Relaxed structures: Al3AsSb2

In Al3AsSb2, a fraction x of the As atoms was replaced by N. Every composition used one cell of 12 atoms with 2 of these sites, and the atoms and the lattice relaxed.

Al3NSb2 (P3m1), relaxed in PBE (VASP):
{"group": "P3m1", "cell": {"a": 3.962, "c": 10.107}, "sites": [["Al", "1a", 0, 0, 0.7276], ["Al", "1b", "1/3", "2/3", 0.9516], ["Al", "1c", "2/3", "1/3", 0.3379], ["N", "1a", 0, 0, 0.9125], ["Sb", "1b", "1/3", "2/3", 0.2194], ["Sb", "1c", "2/3", "1/3", 0.601]]}
